Relaxed structures: CdAs2

Biaxial strain was applied to CdAs2 in the (110) plane. Positive strain is tensile. The atoms and the rest of the lattice relaxed, so that the only stress is the imposed one.

CdAs2 (I4122), relaxed in LDA (GPAW):
{"group": "I4_122", "cell": {"a": 7.847, "c": 4.612}, "sites": [["As", "8f", 0.0565, 0.25, 0.625], ["Cd", "4a", 0, 0, 0]]}

CdAs2 (I4122), relaxed in mBEEF (VASP):
{"group": "I4_122", "cell": {"a": 8.082, "c": 4.717}, "sites": [["As", "8f", 0.0647, 0.25, 0.625], ["Cd", "4a", 0, 0, 0]]}

CdAs2 (I4122), relaxed in WC (SIESTA):
{"group": "I4_122", "cell": {"a": 7.974, "c": 4.713}, "sites": [["As", "8f", 0.0561, 0.25, 0.625], ["Cd", "4a", 0, 0, 0]]}

CdAs2 (I4122), -1% biaxial strain in the (110) plane, relaxed in HSE06 (VASP):
{"group": "F222", "cell": {"a": 4.654, "b": 11.283, "c": 11.464}, "sites": [["As", "16k", 0.1237, 0.1559, 0.5934], ["Cd", "4a", 0, 0, 0], ["Cd", "4c", 0.25, 0.25, 0.25]]}

CdAs2 (I4122), -1% biaxial strain in the (110) plane, relaxed in PBEsol (VASP):
{"group": "F222", "cell": {"a": 4.628, "b": 11.14, "c": 11.328}, "sites": [["As", "16k", 0.1236, 0.1535, 0.5958], ["Cd", "4a", 0, 0, 0], ["Cd", "4c", 0.25, 0.25, 0.25]]}

CdAs2 (I4122), -1% biaxial strain in the (110) plane, relaxed in r2SCAN (VASP):
{"group": "F222", "cell": {"a": 4.665, "b": 11.272, "c": 11.453}, "sites": [["As", "16k", 0.1238, 0.1553, 0.594], ["Cd", "4a", 0, 0, 0], ["Cd", "4c", 0.25, 0.25, 0.25]]}

CdAs2 (I4122), -1% biaxial strain in the (110) plane, relaxed in LDA (GPAW):
{"group": "F222", "cell": {"a": 4.565, "b": 10.988, "c": 11.174}, "sites": [["As", "16k", 0.1236, 0.1526, 0.5967], ["Cd", "4a", 0, 0, 0], ["Cd", "4c", 0.25, 0.25, 0.25]]}

CdAs2 (I4122), -1% biaxial strain in the (110) plane, relaxed in mBEEF (VASP):
{"group": "F222", "cell": {"a": 4.669, "b": 11.316, "c": 11.491}, "sites": [["As", "16k", 0.1239, 0.1567, 0.5926], ["Cd", "4a", 0, 0, 0], ["Cd", "4c", 0.25, 0.25, 0.25]]}

CdAs2 (I4122), -1% biaxial strain in the (110) plane, relaxed in WC (SIESTA):
{"group": "F222", "cell": {"a": 4.665, "b": 11.164, "c": 11.357}, "sites": [["As", "16k", 0.1236, 0.1524, 0.5968], ["Cd", "4a", 0, 0, 0], ["Cd", "4c", 0.25, 0.25, 0.25]]}

CdAs2 (I4122), +1% biaxial strain in the (110) plane, relaxed in HSE06 (VASP):
{"group": "F222", "cell": {"a": 4.748, "b": 11.334, "c": 11.511}, "sites": [["As", "16k", 0.1261, 0.0934, 0.3427], ["Cd", "4a", 0, 0, 0], ["Cd", "4d", 0.25, 0.25, 0.75]]}

CdAs2 (I4122), +1% biaxial strain in the (110) plane, relaxed in PBEsol (VASP):
{"group": "F222", "cell": {"a": 4.721, "b": 11.18, "c": 11.365}, "sites": [["As", "16k", 0.1263, 0.0959, 0.3452], ["Cd", "4a", 0, 0, 0], ["Cd", "4d", 0.25, 0.25, 0.75]]}

CdAs2 (I4122), +1% biaxial strain in the (110) plane, relaxed in r2SCAN (VASP):
{"group": "F222", "cell": {"a": 4.759, "b": 11.322, "c": 11.5}, "sites": [["As", "16k", 0.1261, 0.0941, 0.3433], ["Cd", "4a", 0, 0, 0], ["Cd", "4d", 0.25, 0.25, 0.75]]}

CdAs2 (I4122), +1% biaxial strain in the (110) plane, relaxed in LDA (GPAW):
{"group": "F222", "cell": {"a": 4.657, "b": 11.026, "c": 11.21}, "sites": [["As", "16k", 0.1263, 0.0968, 0.3461], ["Cd", "4a", 0, 0, 0], ["Cd", "4d", 0.25, 0.25, 0.75]]}

CdAs2 (I4122), +1% biaxial strain in the (110) plane, relaxed in mBEEF (VASP):
{"group": "F222", "cell": {"a": 4.764, "b": 11.371, "c": 11.544}, "sites": [["As", "16k", 0.126, 0.0926, 0.3419], ["Cd", "4a", 0, 0, 0], ["Cd", "4d", 0.25, 0.25, 0.75]]}

CdAs2 (I4122), +1% biaxial strain in the (110) plane, relaxed in WC (SIESTA):
{"group": "F222", "cell": {"a": 4.76, "b": 11.2, "c": 11.39}, "sites": [["As", "16k", 0.1264, 0.0971, 0.3463], ["Cd", "4a", 0, 0, 0], ["Cd", "4d", 0.25, 0.25, 0.75]]}

CdAs2 (I4122), +2% biaxial strain in the (110) plane, relaxed in HSE06 (VASP):
{"group": "F222", "cell": {"a": 4.795, "b": 11.274, "c": 11.625}, "sites": [["As", "16k", 0.1271, 0.0935, 0.342], ["Cd", "4a", 0, 0, 0], ["Cd", "4d", 0.25, 0.25, 0.75]]}

CdAs2 (I4122), +2% biaxial strain in the (110) plane, relaxed in PBEsol (VASP):
{"group": "F222", "cell": {"a": 4.768, "b": 11.11, "c": 11.478}, "sites": [["As", "16k", 0.1275, 0.096, 0.3445], ["Cd", "4a", 0, 0, 0], ["Cd", "4d", 0.25, 0.25, 0.75]]}

CdAs2 (I4122), +2% biaxial strain in the (110) plane, relaxed in r2SCAN (VASP):
{"group": "F222", "cell": {"a": 4.806, "b": 11.26, "c": 11.613}, "sites": [["As", "16k", 0.127, 0.0941, 0.3427], ["Cd", "4a", 0, 0, 0], ["Cd", "4d", 0.25, 0.25, 0.75]]}

CdAs2 (I4122), +2% biaxial strain in the (110) plane, relaxed in LDA (GPAW):
{"group": "F222", "cell": {"a": 4.703, "b": 10.955, "c": 11.321}, "sites": [["As", "16k", 0.1275, 0.0969, 0.3454], ["Cd", "4a", 0, 0, 0], ["Cd", "4d", 0.25, 0.25, 0.75]]}

CdAs2 (I4122), +2% biaxial strain in the (110) plane, relaxed in mBEEF (VASP):
{"group": "F222", "cell": {"a": 4.811, "b": 11.318, "c": 11.659}, "sites": [["As", "16k", 0.1268, 0.0926, 0.3411], ["Cd", "4a", 0, 0, 0], ["Cd", "4d", 0.25, 0.25, 0.75]]}

CdAs2 (I4122), +2% biaxial strain in the (110) plane, relaxed in WC (SIESTA):
{"group": "F222", "cell": {"a": 4.807, "b": 11.119, "c": 11.502}, "sites": [["As", "16k", 0.1276, 0.0972, 0.3457], ["Cd", "4a", 0, 0, 0], ["Cd", "4d", 0.25, 0.25, 0.75]]}

CdAs2 (I4122), +2% biaxial strain in the (110) plane, other dimensions held, relaxed in HSE06 (VASP):
{"group": "F222", "cell": {"a": 4.795, "b": 11.397, "c": 11.625}, "sites": [["As", "16k", 0.1264, 0.0928, 0.3418], ["Cd", "4a", 0, 0, 0], ["Cd", "4d", 0.25, 0.25, 0.75]]}

CdAs2 (I4122), +2% biaxial strain in the (110) plane, other dimensions held, relaxed in PBEsol (VASP):
{"group": "F222", "cell": {"a": 4.768, "b": 11.253, "c": 11.478}, "sites": [["As", "16k", 0.1265, 0.0952, 0.3442], ["Cd", "4a", 0, 0, 0], ["Cd", "4d", 0.25, 0.25, 0.75]]}

CdAs2 (I4122), +2% biaxial strain in the (110) plane, other dimensions held, relaxed in r2SCAN (VASP):
{"group": "F222", "cell": {"a": 4.806, "b": 11.386, "c": 11.613}, "sites": [["As", "16k", 0.1263, 0.0934, 0.3425], ["Cd", "4a", 0, 0, 0], ["Cd", "4d", 0.25, 0.25, 0.75]]}

CdAs2 (I4122), +2% biaxial strain in the (110) plane, other dimensions held, relaxed in LDA (GPAW):
{"group": "F222", "cell": {"a": 4.703, "b": 11.099, "c": 11.321}, "sites": [["As", "16k", 0.1265, 0.0961, 0.3451], ["Cd", "4a", 0, 0, 0], ["Cd", "4d", 0.25, 0.25, 0.75]]}

CdAs2 (I4122), +2% biaxial strain in the (110) plane, other dimensions held, relaxed in mBEEF (VASP):
{"group": "F222", "cell": {"a": 4.811, "b": 11.43, "c": 11.659}, "sites": [["As", "16k", 0.1262, 0.092, 0.341], ["Cd", "4a", 0, 0, 0], ["Cd", "4d", 0.25, 0.25, 0.75]]}

CdAs2 (I4122), +2% biaxial strain in the (110) plane, other dimensions held, relaxed in WC (SIESTA):
{"group": "F222", "cell": {"a": 4.807, "b": 11.277, "c": 11.502}, "sites": [["As", "16k", 0.1264, 0.0964, 0.3454], ["Cd", "4a", 0, 0, 0], ["Cd", "4d", 0.25, 0.25, 0.75]]}
